Ti4TaC2N3 (R3m)

This crystal was modelled from Ti4NbC2N3 (R3m; itself made from TiN by substitution) by replacing Nb by Ta.

Method
VASP relaxed the cell in r2SCAN, with PBE PAW potentials (C, N, Ti_sv, Ta_pv), a 520 eV cutoff, Gaussian smearing of 0.1 eV. A copy was also relaxed with PBEsol (VASP) and the machine-learned potential PET-MAD-S 1.6.

Computing times, on virtual CPUs of a shared Intel Xeon server
Method | k-points | One run
r2SCAN (VASP) | 11×11×11 | 3.5 min on 8 CPUs
PBEsol (VASP) | 11×11×11 | 4.5 min on 2 CPUs
TPSS (VASP) | 11×11×11 | 5.9 min on 4 CPUs
PET-MAD-S 1.6 | n/a | under 1 s on 1 CPU
One run is the wall time to compute the 10-atom cell from scratch, at fixed geometry with those k-points, plus any analysis of its bands, orbitals and charges, which differs between methods.

The formation energy's elemental references include diamond-cubic C. The density of states is a broadened average over interpolated bands, and can be 20% or more from the value at the Fermi level itself.

Structure
The crystal is trigonal (R3m). Its primitive cell in extended XYZ format, in Å:
10
Lattice="1.5264 2.6438 0 -1.5264 2.6438 0 0 -1.7626 12.4277" pbc="T T T"
C 0 3.525 8.768
C 0 1.763 6.232
N 0 0 11.229
N 0 0 3.648
N 0 3.525 1.212
Ti 0 0 0.018
Ti 0 1.763 9.948
Ti 0 0 7.493
Ti 0 1.763 2.388
Ta 0 3.525 4.989

Properties
Method | Formation energy (eV/atom) | Volume per atom (Å³) | Bulk modulus (GPa) | Density of states at E_F (states/eV per atom)
r2SCAN | −1.501 | 10.03 | n/a | 0.37
PBEsol | −1.450 | 9.80 | n/a | 0.37
PET-MAD-S 1.6 | −1.518 | 10.02 | 254 | n/a

It has no band gap in r2SCAN, and the states at the Fermi level are mainly Ti d. The tight-binding model GFN1-xTB disagrees on the volume per atom, giving 8.98 Å³.

Stability
At 0 K, PET-MAD-S 1.6 finds no imaginary vibration in a supercell of 40 atoms.